Relaxed structures: Pb2ZrTaO6

In Pb2ZrTaO6, every Ta atom was replaced by Nb or Ru. Each began in the structure of Pb2ZrTaO6, and the atoms and the lattice relaxed within its symmetry.

Pb2ZrTaO6 (P4/mmm), unstable to distortion according to a learned potential, relaxed in PBE (SIESTA):
{"group": "P4/mmm", "cell": {"a": 4.137, "c": 8.27}, "sites": [["O", "2e", 0, 0.5, 0.5], ["O", "2f", 0, 0.5, 0], ["O", "2h", 0.5, 0.5, 0.2411], ["Pb", "2g", 0, 0, 0.2519], ["Ta", "1c", 0.5, 0.5, 0], ["Zr", "1d", 0.5, 0.5, 0.5]]}
